Relaxed structures: TaRuN

One point defect at a time was put into TaRuN: Ru vacancy; Ta vacancy. The perfect cell has 24 atoms. Its lattice was held, and the atoms relaxed.

A neutral Ru vacancy in TaRuN (P4/nmm), 24-atom cell, relaxed in PBE (VASP):
{"group": "I4mm", "cell": {"a": 6.047, "c": 15.96}, "sites": [["N", "2a", 0, 0, 0.3106], ["N", "2a", 0, 0, 0.8101], ["N", "4b", 0, 0.5, 0.311], ["N", "8c", 0.2494, 0.2494, 0.1896], ["Ru", "2a", 0, 0, 0.9414], ["Ru", "4b", 0, 0.5, 0.4453], ["Ru", "8c", 0.2439, 0.2439, 0.5543], ["Ta", "2a", 0, 0, 0.1624], ["Ta", "2a", 0, 0, 0.6671], ["Ta", "4b", 0, 0.5, 0.1665], ["Ta", "8c", 0.2459, 0.2459, 0.3363]]}

A neutral Ta vacancy in TaRuN (P4/nmm), 24-atom cell, relaxed in PBE (VASP):
{"group": "I4mm", "cell": {"a": 6.047, "c": 15.96}, "sites": [["N", "2a", 0, 0, 0.4257], ["N", "2a", 0, 0, 0.9403], ["N", "4b", 0, 0.5, 0.4394], ["N", "8c", 0.2456, 0.2456, 0.0612], ["Ru", "2a", 0, 0, 0.2948], ["Ru", "2a", 0, 0, 0.8072], ["Ru", "4b", 0, 0.5, 0.3071], ["Ru", "8c", 0.2363, 0.2363, 0.6932], ["Ta", "2a", 0, 0, 0.0886], ["Ta", "4b", 0, 0.5, 0.0812], ["Ta", "8c", 0.2466, 0.2466, 0.4219]]}
